Relaxed structures: Na8Mo2N4SO3

Hydrostatic pressure was applied to Na8Mo2N4SO3. The atoms and the lattice relaxed at each pressure.

Na8Mo2N4SO3 (P1), relaxed in r2SCAN (VASP):
18
Lattice="6.1353 0.1663 -0.2065 2.3798 5.681 -0.1266 2.6594 0.1088 8.2945" pbc="T T T"
O 4.619 0.852 0.258
Na 2.316 1.312 0.515
Na 2.748 4.208 1.208
O 6.706 2.904 1.446
Mo 5.295 1.686 1.782
N 3.946 2.518 2.635
N 5.966 0.408 2.861
Na 6.397 4.511 3.088
Na 1.849 1.624 3.656
Na 3.238 4.241 4.407
Na 4.823 1.387 4.717
N 5.305 5.6 5
N 7.226 3.47 5.16
Mo 6.035 4.395 6.102
Na 8.119 1.645 6.555
S 4.323 2.969 6.758
O 6.709 5.144 7.675
Na 8.815 4.565 8.037

Na8Mo2N4SO3 (P1), at 2.5 GPa, relaxed in r2SCAN (VASP):
18
Lattice="6.0148 0.1225 -0.2039 2.2967 5.5568 -0.1013 2.6059 0.1243 8.1969" pbc="T T T"
O 4.507 0.817 0.251
Na 2.253 1.263 0.546
Na 2.636 4.095 1.224
O 6.64 2.841 1.435
Mo 5.212 1.646 1.76
N 3.9 2.504 2.632
N 5.872 0.363 2.828
Na 6.182 4.406 3.055
Na 1.841 1.621 3.622
Na 3.136 4.164 4.368
Na 4.799 1.348 4.682
N 5.147 5.495 4.95
N 7.044 3.357 5.099
Mo 5.866 4.287 6.049
Na 7.907 1.559 6.46
S 4.168 2.872 6.688
O 6.526 5.028 7.627
Na 8.605 4.444 7.953

Na8Mo2N4SO3 (P1), at 2.5 GPa, relaxed in PBEsol (Quantum ESPRESSO):
18
Lattice="6.0154 0.1161 -0.2041 2.2909 5.5621 -0.1024 2.6062 0.1201 8.2096" pbc="T T T"
O 4.513 0.803 0.262
Na 2.256 1.279 0.556
Na 2.657 4.116 1.235
O 6.623 2.828 1.423
Mo 5.21 1.636 1.761
N 3.893 2.497 2.627
N 5.873 0.357 2.837
Na 6.17 4.403 3.059
Na 1.841 1.611 3.63
Na 3.129 4.159 4.383
Na 4.793 1.344 4.688
N 5.136 5.493 4.96
N 7.05 3.362 5.12
Mo 5.86 4.289 6.062
Na 7.902 1.554 6.473
S 4.179 2.864 6.698
O 6.517 5.046 7.621
Na 8.595 4.427 7.938

Na8Mo2N4SO3 (P1), at 5 GPa, relaxed in r2SCAN (VASP):
18
Lattice="5.9707 0.1468 -0.2442 2.3039 5.4892 -0.1022 2.5251 0.1552 8.0109" pbc="T T T"
O 4.472 0.772 0.192
Na 2.241 1.245 0.652
Na 2.567 4.064 1.166
O 6.557 2.875 1.342
Mo 5.159 1.652 1.671
N 3.816 2.459 2.541
N 5.852 0.396 2.738
Na 6.113 4.436 2.916
Na 7.754 1.808 3.312
Na 3.134 4.095 4.256
Na 4.742 1.293 4.568
N 5.056 5.458 4.807
N 7.049 3.424 4.984
Mo 5.801 4.278 5.913
Na 7.83 1.589 6.282
S 4.178 2.797 6.548
O 6.401 5.054 7.487
Na 8.477 4.426 7.606

Na8Mo2N4SO3 (P1), at 5 GPa, relaxed in PBEsol (Quantum ESPRESSO):
18
Lattice="5.9568 0.1254 -0.2346 2.2791 5.4804 -0.0967 2.5332 0.149 8.047" pbc="T T T"
O 4.465 0.761 0.214
Na 2.242 1.247 0.645
Na 2.579 4.067 1.194
O 6.543 2.844 1.351
Mo 5.151 1.634 1.688
N 3.816 2.459 2.556
N 5.837 0.375 2.76
Na 6.071 4.402 2.95
Na 1.792 1.642 3.578
Na 3.105 4.092 4.288
Na 4.746 1.294 4.59
N 5.033 5.44 4.842
N 7.014 3.388 5.019
Mo 5.775 4.256 5.948
Na 7.799 1.559 6.317
S 4.155 2.781 6.579
O 6.385 5.04 7.505
Na 8.457 4.386 7.653

Na8Mo2N4SO3 (P1), at 7.5 GPa, relaxed in r2SCAN (VASP):
18
Lattice="5.9127 0.2277 -0.2525 2.3578 5.4453 -0.084 2.4859 0.2226 7.884" pbc="T T T"
O 4.434 0.778 0.17
Na 2.204 1.19 0.782
Na 2.518 4.024 1.149
O 6.449 3.001 1.271
Mo 5.11 1.721 1.608
N 3.735 2.424 2.511
N 5.877 0.499 2.653
Na 6.083 4.55 2.845
Na 7.643 1.974 3.308
Na 3.223 4.072 4.167
Na 4.696 1.223 4.472
N 4.996 5.488 4.771
N 7.142 3.645 4.945
Mo 5.796 4.339 5.864
Na 7.794 1.764 6.21
S 4.307 2.722 6.457
Na 8.456 4.531 7.303
O 6.346 5.115 7.442

Na8Mo2N4SO3 (P1), at 7.5 GPa, relaxed in PBEsol (Quantum ESPRESSO):
18
Lattice="5.9022 0.2308 -0.2467 2.357 5.4397 -0.0728 2.4894 0.2371 7.9014" pbc="T T T"
O 4.424 0.776 0.193
Na 2.198 1.192 0.81
Na 2.532 4.031 1.16
O 6.416 3.008 1.263
Mo 5.099 1.724 1.617
N 3.723 2.422 2.524
N 5.879 0.507 2.662
Na 6.062 4.559 2.857
Na 7.622 1.983 3.341
Na 3.229 4.067 4.186
Na 4.71 1.227 4.492
N 4.989 5.489 4.793
N 7.149 3.655 4.981
Mo 5.793 4.345 5.89
Na 7.802 1.771 6.25
S 4.327 2.717 6.485
Na 8.451 4.547 7.287
O 6.333 5.15 7.447
